Relaxed structures: InGa2Al3As4Sb2

A uniaxial stress strained InGa2Al3As4Sb2 along [100]. Positive strain is tensile. Indices refer to the conventional cell of the ordered crystal (Cm). The atoms and the rest of the lattice relaxed, so that the only stress is the imposed one.

InGa2Al3As4Sb2 (Cm), relaxed in HISS:
{"group": "Cm", "cell": {"a": 15.428, "b": 4.143, "c": 9.907, "beta": 105.85}, "sites": [["Al", "2a", 0.2154, 0, 0.4492], ["Al", "2a", 0.2725, 0, 0.0499], ["Al", "2a", 0.4526, 0.5, 0.3759], ["As", "2a", 0.0733, 0, 0.2558], ["As", "2a", 0.1803, 0.5, 0.9858], ["As", "2a", 0.2288, 0.5, 0.5918], ["As", "2a", 0.402, 0, 0.9473], ["Ga", "2a", 0.0574, 0.5, 0.1086], ["Ga", "2a", 0.1195, 0.5, 0.7305], ["In", "2a", 0.3846, 0.5, 0.7824], ["Sb", "2a", 0.0199, 0, 0.6499], ["Sb", "2a", 0.3457, 0, 0.321]]}

InGa2Al3As4Sb2 (Cm), -3% uniaxial strain along [100], relaxed in r2SCAN:
{"group": "Cm", "cell": {"a": 15.037, "b": 4.191, "c": 10.059, "beta": 105.96}, "sites": [["Al", "2a", 0.2155, 0, 0.4505], ["Al", "2a", 0.272, 0, 0.0513], ["Al", "2a", 0.4535, 0.5, 0.3766], ["As", "2a", 0.0736, 0, 0.254], ["As", "2a", 0.1808, 0.5, 0.9854], ["As", "2a", 0.2275, 0.5, 0.5885], ["As", "2a", 0.4014, 0, 0.9464], ["Ga", "2a", 0.0579, 0.5, 0.1097], ["Ga", "2a", 0.1195, 0.5, 0.732], ["In", "2a", 0.3842, 0.5, 0.7847], ["Sb", "2a", 0.02, 0, 0.6488], ["Sb", "2a", 0.3461, 0, 0.3202]]}

InGa2Al3As4Sb2 (Cm), -3% uniaxial strain along [100], relaxed in PBEsol:
{"group": "Cm", "cell": {"a": 14.99, "b": 4.187, "c": 10.034, "beta": 105.97}, "sites": [["Al", "2a", 0.2151, 0, 0.4513], ["Al", "2a", 0.2721, 0, 0.0521], ["Al", "2a", 0.4539, 0.5, 0.3758], ["As", "2a", 0.0741, 0, 0.2525], ["As", "2a", 0.1811, 0.5, 0.9856], ["As", "2a", 0.2269, 0.5, 0.5889], ["As", "2a", 0.4014, 0, 0.9458], ["Ga", "2a", 0.0581, 0.5, 0.1093], ["Ga", "2a", 0.1191, 0.5, 0.7328], ["In", "2a", 0.3841, 0.5, 0.7843], ["Sb", "2a", 0.02, 0, 0.6482], ["Sb", "2a", 0.3462, 0, 0.3213]]}

InGa2Al3As4Sb2 (Cm), -3% uniaxial strain along [100], relaxed in HISS:
{"group": "Cm", "cell": {"a": 14.965, "b": 4.167, "c": 10.006, "beta": 105.86}, "sites": [["Al", "2a", 0.2156, 0, 0.4506], ["Al", "2a", 0.2721, 0, 0.051], ["Al", "2a", 0.4532, 0.5, 0.377], ["As", "2a", 0.0736, 0, 0.254], ["As", "2a", 0.1805, 0.5, 0.985], ["As", "2a", 0.2281, 0.5, 0.5896], ["As", "2a", 0.4017, 0, 0.9457], ["Ga", "2a", 0.0579, 0.5, 0.1098], ["Ga", "2a", 0.1193, 0.5, 0.7317], ["In", "2a", 0.3844, 0.5, 0.7847], ["Sb", "2a", 0.0198, 0, 0.649], ["Sb", "2a", 0.3459, 0, 0.3198]]}

InGa2Al3As4Sb2 (Cm), -1.5% uniaxial strain along [100], relaxed in r2SCAN:
{"group": "Cm", "cell": {"a": 15.27, "b": 4.178, "c": 10.008, "beta": 105.91}, "sites": [["Al", "2a", 0.2154, 0, 0.4499], ["Al", "2a", 0.2722, 0, 0.0507], ["Al", "2a", 0.4531, 0.5, 0.3759], ["As", "2a", 0.0736, 0, 0.255], ["As", "2a", 0.1807, 0.5, 0.9856], ["As", "2a", 0.228, 0.5, 0.5898], ["As", "2a", 0.4016, 0, 0.9474], ["Ga", "2a", 0.0577, 0.5, 0.1091], ["Ga", "2a", 0.1195, 0.5, 0.7313], ["In", "2a", 0.3844, 0.5, 0.7836], ["Sb", "2a", 0.0199, 0, 0.649], ["Sb", "2a", 0.3458, 0, 0.3207]]}

InGa2Al3As4Sb2 (Cm), -1.5% uniaxial strain along [100], relaxed in PBEsol:
{"group": "Cm", "cell": {"a": 15.222, "b": 4.172, "c": 9.978, "beta": 105.9}, "sites": [["Al", "2a", 0.215, 0, 0.4505], ["Al", "2a", 0.2723, 0, 0.0515], ["Al", "2a", 0.4534, 0.5, 0.3752], ["As", "2a", 0.0739, 0, 0.2535], ["As", "2a", 0.1809, 0.5, 0.9861], ["As", "2a", 0.2275, 0.5, 0.5902], ["As", "2a", 0.4017, 0, 0.9468], ["Ga", "2a", 0.0578, 0.5, 0.1085], ["Ga", "2a", 0.1193, 0.5, 0.7321], ["In", "2a", 0.3843, 0.5, 0.7831], ["Sb", "2a", 0.02, 0, 0.6486], ["Sb", "2a", 0.346, 0, 0.3219]]}

InGa2Al3As4Sb2 (Cm), -1.5% uniaxial strain along [100], relaxed in HISS:
{"group": "Cm", "cell": {"a": 15.197, "b": 4.154, "c": 9.957, "beta": 105.83}, "sites": [["Al", "2a", 0.2155, 0, 0.45], ["Al", "2a", 0.2722, 0, 0.0504], ["Al", "2a", 0.4528, 0.5, 0.3763], ["As", "2a", 0.0735, 0, 0.255], ["As", "2a", 0.1803, 0.5, 0.9852], ["As", "2a", 0.2286, 0.5, 0.5909], ["As", "2a", 0.4019, 0, 0.9467], ["Ga", "2a", 0.0577, 0.5, 0.1092], ["Ga", "2a", 0.1193, 0.5, 0.731], ["In", "2a", 0.3846, 0.5, 0.7837], ["Sb", "2a", 0.0198, 0, 0.6493], ["Sb", "2a", 0.3457, 0, 0.3203]]}

InGa2Al3As4Sb2 (Cm), +1.5% uniaxial strain along [100], relaxed in r2SCAN:
{"group": "Cm", "cell": {"a": 15.735, "b": 4.157, "c": 9.906, "beta": 105.93}, "sites": [["Al", "2a", 0.2152, 0, 0.4483], ["Al", "2a", 0.2726, 0, 0.0497], ["Al", "2a", 0.4526, 0.5, 0.375], ["As", "2a", 0.0731, 0, 0.2566], ["As", "2a", 0.1807, 0.5, 0.9867], ["As", "2a", 0.2285, 0.5, 0.5916], ["As", "2a", 0.4018, 0, 0.9487], ["Ga", "2a", 0.0571, 0.5, 0.1078], ["Ga", "2a", 0.1198, 0.5, 0.7302], ["In", "2a", 0.3845, 0.5, 0.7811], ["Sb", "2a", 0.0203, 0, 0.6502], ["Sb", "2a", 0.3458, 0, 0.3222]]}

InGa2Al3As4Sb2 (Cm), +1.5% uniaxial strain along [100], relaxed in PBEsol:
{"group": "Cm", "cell": {"a": 15.686, "b": 4.149, "c": 9.871, "beta": 105.91}, "sites": [["Al", "2a", 0.2148, 0, 0.4489], ["Al", "2a", 0.2726, 0, 0.0501], ["Al", "2a", 0.4527, 0.5, 0.3741], ["As", "2a", 0.0734, 0, 0.2554], ["As", "2a", 0.1808, 0.5, 0.9871], ["As", "2a", 0.2284, 0.5, 0.5922], ["As", "2a", 0.4019, 0, 0.9484], ["Ga", "2a", 0.0572, 0.5, 0.1072], ["Ga", "2a", 0.1196, 0.5, 0.7307], ["In", "2a", 0.3846, 0.5, 0.7808], ["Sb", "2a", 0.0202, 0, 0.6497], ["Sb", "2a", 0.3458, 0, 0.3232]]}

InGa2Al3As4Sb2 (Cm), +1.5% uniaxial strain along [100], relaxed in HISS:
{"group": "Cm", "cell": {"a": 15.659, "b": 4.134, "c": 9.86, "beta": 105.89}, "sites": [["Al", "2a", 0.2153, 0, 0.4485], ["Al", "2a", 0.2726, 0, 0.0494], ["Al", "2a", 0.4524, 0.5, 0.3754], ["As", "2a", 0.073, 0, 0.2565], ["As", "2a", 0.1803, 0.5, 0.9863], ["As", "2a", 0.2291, 0.5, 0.5926], ["As", "2a", 0.4021, 0, 0.9479], ["Ga", "2a", 0.0571, 0.5, 0.108], ["Ga", "2a", 0.1196, 0.5, 0.7299], ["In", "2a", 0.3847, 0.5, 0.7813], ["Sb", "2a", 0.0201, 0, 0.6504], ["Sb", "2a", 0.3457, 0, 0.3217]]}

InGa2Al3As4Sb2 (Cm), +3% uniaxial strain along [100], relaxed in r2SCAN:
{"group": "Cm", "cell": {"a": 15.967, "b": 4.148, "c": 9.857, "beta": 105.99}, "sites": [["Al", "2a", 0.215, 0, 0.4475], ["Al", "2a", 0.2728, 0, 0.0492], ["Al", "2a", 0.4524, 0.5, 0.3747], ["As", "2a", 0.0728, 0, 0.2572], ["As", "2a", 0.1808, 0.5, 0.9873], ["As", "2a", 0.2287, 0.5, 0.5922], ["As", "2a", 0.4017, 0, 0.9491], ["Ga", "2a", 0.0568, 0.5, 0.1072], ["Ga", "2a", 0.12, 0.5, 0.7297], ["In", "2a", 0.3845, 0.5, 0.7799], ["Sb", "2a", 0.0205, 0, 0.6509], ["Sb", "2a", 0.3459, 0, 0.323]]}

InGa2Al3As4Sb2 (Cm), +3% uniaxial strain along [100], relaxed in PBEsol:
{"group": "Cm", "cell": {"a": 15.918, "b": 4.14, "c": 9.818, "beta": 105.95}, "sites": [["Al", "2a", 0.2147, 0, 0.448], ["Al", "2a", 0.2728, 0, 0.0496], ["Al", "2a", 0.4524, 0.5, 0.3737], ["As", "2a", 0.073, 0, 0.2561], ["As", "2a", 0.1808, 0.5, 0.9879], ["As", "2a", 0.2287, 0.5, 0.5929], ["As", "2a", 0.4019, 0, 0.949], ["Ga", "2a", 0.0569, 0.5, 0.1066], ["Ga", "2a", 0.1198, 0.5, 0.7302], ["In", "2a", 0.3846, 0.5, 0.7796], ["Sb", "2a", 0.0204, 0, 0.6505], ["Sb", "2a", 0.3459, 0, 0.3241]]}

InGa2Al3As4Sb2 (Cm), +3% uniaxial strain along [100], relaxed in HISS:
{"group": "Cm", "cell": {"a": 15.891, "b": 4.125, "c": 9.813, "beta": 105.96}, "sites": [["Al", "2a", 0.2152, 0, 0.4477], ["Al", "2a", 0.2728, 0, 0.049], ["Al", "2a", 0.4522, 0.5, 0.375], ["As", "2a", 0.0728, 0, 0.2572], ["As", "2a", 0.1804, 0.5, 0.9869], ["As", "2a", 0.2292, 0.5, 0.5933], ["As", "2a", 0.4021, 0, 0.9484], ["Ga", "2a", 0.0568, 0.5, 0.1074], ["Ga", "2a", 0.1197, 0.5, 0.7294], ["In", "2a", 0.3847, 0.5, 0.7801], ["Sb", "2a", 0.0202, 0, 0.6511], ["Sb", "2a", 0.3458, 0, 0.3225]]}

InGa2Al3As4Sb2 (Cm), +3% uniaxial strain along [100], other dimensions held, relaxed in r2SCAN:
{"group": "Cm", "cell": {"a": 15.967, "b": 4.167, "c": 9.979, "beta": 106.36}, "sites": [["Al", "2a", 0.2154, 0, 0.4481], ["Al", "2a", 0.2728, 0, 0.0492], ["Al", "2a", 0.4524, 0.5, 0.375], ["As", "2a", 0.0728, 0, 0.2576], ["As", "2a", 0.1805, 0.5, 0.9865], ["As", "2a", 0.2287, 0.5, 0.5923], ["As", "2a", 0.4016, 0, 0.9487], ["Ga", "2a", 0.057, 0.5, 0.108], ["Ga", "2a", 0.12, 0.5, 0.7296], ["In", "2a", 0.385, 0.5, 0.7808], ["Sb", "2a", 0.0202, 0, 0.6504], ["Sb", "2a", 0.3456, 0, 0.322]]}

InGa2Al3As4Sb2 (Cm), +3% uniaxial strain along [100], other dimensions held, relaxed in PBEsol:
{"group": "Cm", "cell": {"a": 15.917, "b": 4.16, "c": 9.947, "beta": 106.34}, "sites": [["Al", "2a", 0.2151, 0, 0.4486], ["Al", "2a", 0.2728, 0, 0.0495], ["Al", "2a", 0.4526, 0.5, 0.3742], ["As", "2a", 0.073, 0, 0.2565], ["As", "2a", 0.1805, 0.5, 0.9869], ["As", "2a", 0.2286, 0.5, 0.5929], ["As", "2a", 0.4018, 0, 0.9485], ["Ga", "2a", 0.057, 0.5, 0.1074], ["Ga", "2a", 0.1199, 0.5, 0.7301], ["In", "2a", 0.385, 0.5, 0.7805], ["Sb", "2a", 0.02, 0, 0.6499], ["Sb", "2a", 0.3455, 0, 0.3229]]}

InGa2Al3As4Sb2 (Cm), +3% uniaxial strain along [100], other dimensions held, relaxed in HISS:
{"group": "Cm", "cell": {"a": 15.891, "b": 4.143, "c": 9.931, "beta": 106.3}, "sites": [["Al", "2a", 0.2156, 0, 0.4482], ["Al", "2a", 0.2728, 0, 0.049], ["Al", "2a", 0.4523, 0.5, 0.3754], ["As", "2a", 0.0727, 0, 0.2574], ["As", "2a", 0.1801, 0.5, 0.9862], ["As", "2a", 0.2292, 0.5, 0.5934], ["As", "2a", 0.4019, 0, 0.948], ["Ga", "2a", 0.0569, 0.5, 0.108], ["Ga", "2a", 0.1198, 0.5, 0.7294], ["In", "2a", 0.3852, 0.5, 0.7809], ["Sb", "2a", 0.02, 0, 0.6506], ["Sb", "2a", 0.3455, 0, 0.3216]]}
